Relaxed structures from a DFT study of B on Se's site in WSe2 (P63/mmc)

They can include metastable forms and reference structures, such as a clean host or a free molecule. Learned potentials proposed many of the starting structures, and made any amorphous part.

A periodic cell (BSe35W18, charge -1), relaxed in DD-RSH-CAM:
54
Lattice="9.9001 0 0 4.95 8.5737 0 0 0 13.1509" pbc="T T T"
Se 1.655 0.95 1.609
Se 4.952 0.952 1.611
Se 8.249 0.951 1.608
Se 3.302 3.811 1.613
Se 6.6 3.811 1.613
Se 9.902 3.814 1.608
Se 4.951 6.667 1.613
Se 8.253 6.669 1.612
Se 11.551 6.669 1.611
W 3.296 1.9 3.268
W 6.598 1.899 3.267
W 9.897 1.9 3.259
W 4.946 4.757 3.271
W 8.247 4.757 3.268
W 11.546 4.758 3.268
W 6.596 7.616 3.268
W 9.897 7.616 3.268
W 13.196 7.617 3.268
Se 1.647 0.955 4.922
Se 4.952 0.953 4.923
Se 8.257 0.955 4.922
Se 3.299 3.808 4.925
Se 6.604 3.808 4.924
Se 9.902 3.805 4.923
Se 4.951 6.67 4.924
Se 8.252 6.668 4.923
Se 11.552 6.668 4.924
Se 3.263 1.905 8.167
Se 6.635 1.904 8.165
Se 8.262 4.726 8.167
Se 11.534 4.727 8.168
Se 4.952 4.763 8.17
Se 6.576 7.648 8.165
Se 9.896 7.615 8.176
Se 13.22 7.65 8.165
B 9.905 1.908 8.929
W 4.956 0.976 9.818
W 8.248 0.952 9.85
W 3.307 3.813 9.819
W 6.605 3.811 9.822
W 4.955 6.673 9.821
W 8.231 6.658 9.816
W 11.575 6.661 9.817
W 1.67 0.944 9.855
W 9.904 3.833 9.856
Se 9.895 7.613 11.443
Se 3.322 1.913 11.487
Se 6.581 1.909 11.487
Se 9.903 1.905 11.505
Se 4.95 4.761 11.473
Se 8.229 4.773 11.488
Se 11.571 4.774 11.487
Se 6.601 7.594 11.488
Se 13.197 7.599 11.485
